Relaxed structures: TiS2

In TiS2, a fraction x of the Ti atoms was replaced by V. Every composition used one cell of 12 atoms with 4 of these sites, and the atoms and the lattice relaxed.

Ti3VS8 (Immm), spin-polarized, relaxed in PBEsol (our DFT code):
{"group": "Immm", "cell": {"a": 6.558, "b": 8.195, "c": 8.195}, "sites": [["S", "4g", 0, 0.2957, 0], ["S", "4h", 0, 0.2039, 0.5], ["S", "8m", 0.2416, 0, 0.1992], ["Ti", "2b", 0, 0.5, 0.5], ["Ti", "4f", 0.2484, 0.5, 0], ["V", "2a", 0, 0, 0]]}

TiVS4 (I41md), relaxed in PBEsol (our DFT code):
{"group": "I4_1md", "cell": {"a": 8.126, "c": 6.46}, "sites": [["S", "8b", 0, 0.2021, 0.5067], ["S", "8b", 0, 0.204, 0.9924], ["Ti", "4a", 0, 0, 0.2488], ["V", "4a", 0, 0, 0.753]]}

TiVS4 (I41md), relaxed in LDA (CP2K):
{"group": "I4_1md", "cell": {"a": 8.053, "c": 6.403}, "sites": [["S", "8b", 0, 0.2957, 0.757], ["S", "8b", 0, 0.2973, 0.2437], ["Ti", "4a", 0, 0, 0.2514], ["V", "4a", 0, 0, 0.7472]]}

TiV3S8 (Immm), relaxed in PBEsol (our DFT code):
{"group": "Immm", "cell": {"a": 6.37, "b": 8.054, "c": 8.072}, "sites": [["S", "4i", 0, 0, 0.1972], ["S", "4j", 0, 0.5, 0.2947], ["S", "8n", 0.2436, 0.2933, 0], ["Ti", "2c", 0, 0, 0.5], ["V", "2d", 0, 0.5, 0], ["V", "4e", 0.2369, 0.5, 0.5]]}

TiV3S8 (Immm), relaxed in LDA (CP2K):
{"group": "Immm", "cell": {"a": 6.331, "b": 7.985, "c": 7.998}, "sites": [["S", "4i", 0, 0, 0.1977], ["S", "4j", 0, 0.5, 0.2943], ["S", "8n", 0.2441, 0.2933, 0], ["Ti", "2c", 0, 0, 0.5], ["V", "2d", 0, 0.5, 0], ["V", "4e", 0.2367, 0.5, 0.5]]}

VS2 (P42/mnm), relaxed in LDA (CP2K):
{"group": "P4_2/mnm", "cell": {"a": 5.611, "c": 3.114}, "sites": [["S", "4f", 0.2064, 0.7936, 0.5], ["V", "2a", 0, 0, 0]]}
